Tetragonal Pt2Rh3Al5 from first principles

This crystal was modelled from Ir2Rh3Al5 (P4/mmm; itself made from RhAl by substitution) by replacing Ir by Pt.

How was it computed?
Our DFT code relaxed the cell in r2SCAN, with our DFT code's soft PAW datasets, plane waves to 500 eV, Gaussian smearing of 0.1 eV. A copy was also relaxed with PBEsol (our DFT code) and the machine-learned potential MACE-MPA-0.

Computing times, on virtual CPUs of a shared Intel Xeon server
Method | k-points | One run
r2SCAN (our DFT code) | 11×11×2 | 78 s on 1 CPU
PBEsol (our DFT code) | 11×11×2 | 40 s on 1 CPU
rSCAN (GPAW) | 11×11×2 | not given
HSE06 (our DFT code) | 10×10×2 | 2.4 min on 4 CPUs
MACE-MPA-0 | n/a | under 1 s on 1 CPU
PBEsol+DMFT (w2dynamics) | 12×12×2 | not given
One run is the wall time to compute the 10-atom cell from scratch, at fixed geometry with those k-points, plus any analysis of its bands, orbitals and charges, which differs between methods. DMFT's k-points and times are for primitive cells, which can have fewer atoms, and one run covers its bands and all the iterations of its loop.

The density of states is a broadened average over interpolated bands, and can be 20% or more from the value at the Fermi level itself.

Where are the atoms?
The crystal is tetragonal (P4/mmm). Its primitive cell in POSCAR format:
Pt2Rh3Al5
1.0
3.073 0 0
0 3.073 0
0 0 14.5066
Al Rh Pt
5 3 2
Direct
0 0 0.9023
0 0 0.0977
0 0 0.3026
0 0 0.5
0 0 0.6974
0.5 0.5 0
0.5 0.5 0.3996
0.5 0.5 0.6004
0.5 0.5 0.1998
0.5 0.5 0.8002

What is known of its stability?
At 0 K, PBEsol finds it unstable against strain.

What does the calculation predict?
Method | Formation energy (eV/atom) | Volume per atom (Å³) | Density of states at E_F (states/eV per atom) | Highest phonon at Γ (cm⁻¹)
r2SCAN | −1.083 | 13.70 | 0.39 | n/a
PBEsol | −1.018 | 13.62 | 0.41 | 374
MACE-MPA-0 | −1.021 | 13.95 | n/a | 335

It has no band gap in r2SCAN. It has none in HSE06 either. Dynamical mean-field theory (PBEsol+DMFT in w2dynamics; U = 4.5 eV and J = 0.67 eV on Rh d) describes the paramagnet at 600 K. Such results depend on U and J. The paramagnet is a Fermi liquid. It has a mass enhancement of 1.1 and no large unscreened d moment.